Relaxed structures: SrMg4Ga2

Films of SrMg4Ga2 with (100) faces were cut to different thicknesses. Each has the bulk's composition, and bare surfaces. Indices refer to the conventional cell of the ordered crystal (Cmmm). The in-plane lattice was held at the bulk's, and all atoms relaxed.

SrMg4Ga2 (Cmmm), relaxed in PBEsol:
{"group": "Cmmm", "cell": {"a": 4.523, "b": 15.989, "c": 4.52}, "sites": [["Ga", "4j", 0, 0.422, 0.5], ["Mg", "4i", 0, 0.3201, 0], ["Mg", "4j", 0, 0.1792, 0.5], ["Sr", "2a", 0, 0, 0]]}

The (100) surface of SrMg4Ga2 (Cmmm), 4.5 Å film, relaxed in r2SCAN:
14
Lattice="4.5559 0 0 0 15.9989 0 0 0 15.2611" pbc="T T F"
Sr 0 7.999 6.129
Mg 2.278 4.727 6.261
Mg 2.278 11.272 6.261
Mg 0 2.646 6.826
Mg 0 13.353 6.826
Ga 2.278 1.248 7.243
Ga 2.278 14.751 7.243
Ga 2.278 6.751 8.019
Ga 2.278 9.248 8.019
Mg 0 5.354 8.435
Mg 0 10.645 8.435
Mg 2.278 3.273 9
Mg 2.278 12.726 9
Sr 0 0 9.132

The (100) surface of SrMg4Ga2 (Cmmm), 4.5 Å film, relaxed in PBEsol:
14
Lattice="4.5201 0 0 0 15.9886 0 0 0 15.2611" pbc="T T F"
Sr 0 7.994 6.244
Mg 2.26 4.779 6.271
Mg 2.26 11.209 6.271
Mg 0 2.685 6.749
Mg 0 13.304 6.749
Ga 2.26 1.252 7.144
Ga 2.26 14.737 7.144
Ga 2.26 6.743 8.117
Ga 2.26 9.246 8.117
Mg 0 5.31 8.512
Mg 0 10.679 8.512
Sr 0 0 9.017
Mg 2.26 3.215 8.99
Mg 2.26 12.774 8.99

The (100) surface of SrMg4Ga2 (Cmmm), 6.8 Å film, relaxed in r2SCAN:
21
Lattice="4.5559 0 0 0 15.9989 0 0 0 17.5223" pbc="T T F"
Mg 0 2.792 6.413
Mg 0 13.207 6.413
Ga 2.278 1.238 6.539
Ga 2.278 14.761 6.539
Mg 2.278 4.975 6.568
Mg 2.278 11.024 6.568
Sr 0 7.999 6.709
Sr 0 0 8.761
Mg 2.278 2.836 8.761
Mg 0 5.062 8.761
Ga 2.278 6.699 8.761
Ga 2.278 9.3 8.761
Mg 0 10.937 8.761
Mg 2.278 13.163 8.761
Sr 0 7.999 10.814
Ga 2.278 1.238 10.984
Mg 2.278 4.975 10.954
Mg 2.278 11.024 10.954
Ga 2.278 14.761 10.984
Mg 0 2.792 11.11
Mg 0 13.207 11.11

The (100) surface of SrMg4Ga2 (Cmmm), 6.8 Å film, relaxed in PBEsol:
21
Lattice="4.5201 0 0 0 15.9886 0 0 0 17.5223" pbc="T T F"
Mg 0 2.827 6.415
Mg 0 13.162 6.415
Ga 2.26 1.243 6.529
Mg 2.26 5.008 6.549
Mg 2.26 10.981 6.549
Ga 2.26 14.746 6.529
Sr 0 7.994 6.732
Sr 0 0 8.761
Mg 2.26 2.847 8.761
Mg 0 5.075 8.761
Ga 2.26 6.708 8.761
Ga 2.26 9.281 8.761
Mg 0 10.914 8.761
Mg 2.26 13.142 8.761
Sr 0 7.994 10.791
Ga 2.26 1.243 10.994
Mg 2.26 5.008 10.973
Mg 2.26 10.981 10.973
Ga 2.26 14.746 10.994
Mg 0 2.827 11.108
Mg 0 13.162 11.108

The (100) surface of SrMg4Ga2 (Cmmm), 9.0 Å film, relaxed in r2SCAN:
28
Lattice="4.5559 0 0 0 15.9989 0 0 0 19.7834" pbc="T T F"
Mg 0 2.621 6.533
Mg 2.278 4.682 6.525
Mg 2.278 11.317 6.525
Mg 0 13.378 6.533
Sr 0 7.999 6.58
Ga 2.278 1.234 6.759
Ga 2.278 14.765 6.759
Ga 2.278 6.686 8.422
Ga 2.278 9.313 8.422
Mg 0 5.023 8.621
Mg 0 10.976 8.621
Sr 0 0 9.022
Mg 2.278 2.806 8.98
Mg 2.278 13.193 8.98
Mg 2.278 5.193 10.803
Sr 0 7.999 10.762
Mg 2.278 10.805 10.803
Mg 0 2.977 11.162
Mg 0 13.022 11.162
Ga 2.278 1.313 11.361
Ga 2.278 14.685 11.361
Ga 2.278 6.765 13.025
Ga 2.278 9.234 13.025
Sr 0 0 13.203
Mg 2.278 3.317 13.258
Mg 0 5.379 13.25
Mg 0 10.62 13.25
Mg 2.278 12.682 13.258

The (100) surface of SrMg4Ga2 (Cmmm), 9.0 Å film, relaxed in PBEsol:
28
Lattice="4.5201 0 0 0 15.9886 0 0 0 19.7834" pbc="T T F"
Mg 0 2.673 6.532
Mg 2.26 4.759 6.512
Mg 2.26 11.23 6.512
Mg 0 13.316 6.532
Sr 0 7.994 6.636
Ga 2.26 1.236 6.748
Ga 2.26 14.752 6.748
Ga 2.26 6.694 8.476
Ga 2.26 9.295 8.476
Mg 0 5.037 8.65
Mg 0 10.951 8.65
Sr 0 0 8.985
Mg 2.26 2.823 8.954
Mg 2.26 13.166 8.954
Mg 2.26 5.171 10.83
Sr 0 7.994 10.799
Mg 2.26 10.817 10.83
Mg 0 2.957 11.133
Mg 0 13.032 11.133
Ga 2.26 1.3 11.307
Ga 2.26 14.688 11.307
Ga 2.26 6.758 13.036
Ga 2.26 9.231 13.036
Sr 0 0 13.148
Mg 2.26 3.235 13.271
Mg 0 5.322 13.252
Mg 0 10.667 13.252
Mg 2.26 12.753 13.271

The (100) surface of SrMg4Ga2 (Cmmm), 11.3 Å film, relaxed in r2SCAN:
35
Lattice="4.5559 0 0 0 15.9989 0 0 0 22.0445" pbc="T T F"
Mg 0 2.791 6.36
Mg 0 13.208 6.36
Ga 2.278 1.245 6.465
Mg 2.278 4.911 6.49
Mg 2.278 11.088 6.49
Ga 2.278 14.754 6.465
Sr 0 7.999 6.67
Mg 0 5.058 8.724
Ga 2.278 6.697 8.653
Ga 2.278 9.302 8.653
Mg 0 10.941 8.724
Sr 0 0 8.757
Mg 2.278 2.817 8.785
Mg 2.278 13.182 8.785
Ga 2.278 1.244 11.022
Mg 0 2.862 11.022
Mg 2.278 5.115 11.022
Sr 0 7.999 11.022
Mg 2.278 10.884 11.022
Mg 0 13.137 11.022
Ga 2.278 14.755 11.022
Sr 0 0 13.287
Mg 2.278 2.817 13.26
Mg 0 5.058 13.32
Mg 0 10.941 13.32
Mg 2.278 13.182 13.26
Ga 2.278 6.697 13.392
Ga 2.278 9.302 13.392
Sr 0 7.999 15.375
Ga 2.278 1.245 15.58
Mg 2.278 4.911 15.554
Mg 2.278 11.088 15.554
Ga 2.278 14.754 15.58
Mg 0 2.791 15.684
Mg 0 13.208 15.684

The (100) surface of SrMg4Ga2 (Cmmm), 11.3 Å film, relaxed in PBEsol:
35
Lattice="4.5201 0 0 0 15.9886 0 0 0 22.0445" pbc="T T F"
Mg 0 2.82 6.385
Mg 0 13.169 6.385
Ga 2.26 1.248 6.476
Mg 2.26 4.952 6.496
Mg 2.26 11.037 6.496
Ga 2.26 14.741 6.476
Sr 0 7.994 6.713
Mg 0 5.064 8.744
Ga 2.26 6.704 8.681
Ga 2.26 9.284 8.681
Mg 0 10.925 8.744
Sr 0 0 8.766
Mg 2.26 2.82 8.788
Mg 2.26 13.169 8.788
Ga 2.26 1.237 11.022
Mg 0 2.861 11.022
Mg 2.26 5.119 11.022
Sr 0 7.994 11.022
Mg 2.26 10.869 11.022
Mg 0 13.128 11.022
Ga 2.26 14.752 11.022
Sr 0 0 13.279
Mg 2.26 2.82 13.256
Mg 0 5.064 13.301
Mg 0 10.925 13.301
Mg 2.26 13.169 13.256
Ga 2.26 6.704 13.364
Ga 2.26 9.284 13.364
Sr 0 7.994 15.331
Mg 2.26 4.952 15.548
Mg 2.26 11.037 15.548
Ga 2.26 1.248 15.569
Ga 2.26 14.741 15.569
Mg 0 2.82 15.66
Mg 0 13.169 15.66
